Relaxed structures: Cu4O3

In Cu4O3, every O atom was replaced by S or Se. Each began in the structure of Cu4O3, and the atoms and the lattice relaxed within its symmetry.

Cu4S3 (I41/amd), relaxed in r2SCAN (VASP):
{"group": "I4_1/amd", "origin": 2, "cell": {"a": 6.768, "c": 11.676}, "sites": [["Cu", "8c", 0, 0, 0], ["Cu", "8d", 0, 0, 0.5], ["S", "4b", 0, 0.25, 0.375], ["S", "8e", 0, 0.25, 0.1121]]}

Cu4S3 (I41/amd), relaxed in PBEsol (VASP):
{"group": "I4_1/amd", "origin": 2, "cell": {"a": 6.708, "c": 11.598}, "sites": [["Cu", "8c", 0, 0, 0], ["Cu", "8d", 0, 0, 0.5], ["S", "4b", 0, 0.25, 0.375], ["S", "8e", 0, 0.25, 0.1134]]}

Cu4Se3 (I41/amd), unstable to distortion according to a learned potential, relaxed in PBEsol (VASP):
{"group": "I4_1/amd", "origin": 2, "cell": {"a": 7.054, "c": 12.287}, "sites": [["Cu", "8c", 0, 0, 0], ["Cu", "8d", 0, 0, 0.5], ["Se", "4b", 0, 0.25, 0.375], ["Se", "8e", 0, 0.25, 0.115]]}
